Crystal record: Eu3Pr4Ir3 (P63mc)

The starting structure is that of Pr7Rh3 (P63mc), with the Pr on one of its sites replaced by Eu, and Rh replaced by Ir.

Method
VASP relaxed the atoms and the lattice in PBE+U, with PBE PAW potentials (Pr_3, Eu, Ir), a 520 eV cutoff, Gaussian smearing of 0.1 eV, U = 6 eV on Eu f and 3×3×4 k-points along the computed cell's own vectors. The spins are collinear and spin–orbit coupling is left out, so no moment has an orbital part. An atom's moment is the part within a sphere round it, so the atoms' moments needn't add up to the cell's. In a test, a search of spin orders like the one below ended with antiparallel spins for three in four known antiferromagnets, and with parallel ones for seven in eight ferromagnets.

Computing times, on virtual CPUs of a shared server
Method | k-points | Work | Runs | Total CPU time
PBE+U (VASP) | 3×3×4 | 1 cell of 20 atoms, relaxed | 6 | 49 h
A total includes any relaxation, mostly from another method's geometry, and further runs for band edges, spin states, other properties or references, whose cells and meshes can differ.

The 4f electrons of Pr are frozen in the core, as in Pr³⁺, so no computed moment includes theirs. By Hund's rules the free ion has 3.2 μB, from spin and orbit together, and a crystal's field can lower that. The PBE+U formation energy is against the pure elements, each relaxed by the same method, and has no fitted corrections. In a test on known compounds, such values lay typically 0.05 eV per atom from measured enthalpies, and over 0.18 in one case of ten. It doesn't show whether the crystal is stable against other compounds.

Structure
The crystal is hexagonal, P63mc (No. 186), with a = 10.400 Å, c = 6.543 Å. These and the sites are of the conventional cell, and the computed one has 20 atoms.

Element | Site | Position | Spin moment in PBE+U, without the 4f electrons of Pr (μB)
Pr | 2b | 1/3, 2/3, 0.0175 | 0.01
Pr | 6c | 0.5426, 0.0851, 0.0650 | 0.03
Eu | 6c | 0.1291, 0.2582, 0.2589 | 6.75
Ir | 6c | 0.3860, 0.1930, 0.3059 | −0.06

Results
Net spin moment of the 20-atom cell, without the 4f electrons of Pr: PBE+U gives 43.44 μB
Formation energy: PBE+U gives −0.398 eV/atom
Volume: PBE+U gives 30.64 Å³ per atom

In PBE+U the state given has parallel spins, and no gap or one of under 0.1 eV. Its spins started with sizes of 7 μB on Eu. The crystal was first relaxed from a start with parallel spins, and two other patterns of signs were then tried at that geometry. The first state is the one given. The nearest other had antiparallel spins that don't cancel, with a net moment of 29.07 μB for this cell, and lay 3 meV per atom of Eu above it. So small a difference leaves the true order open. The relaxation kept the symmetry of the atoms and their starting spins. Any distortions of under 0.02 Å were then averaged out.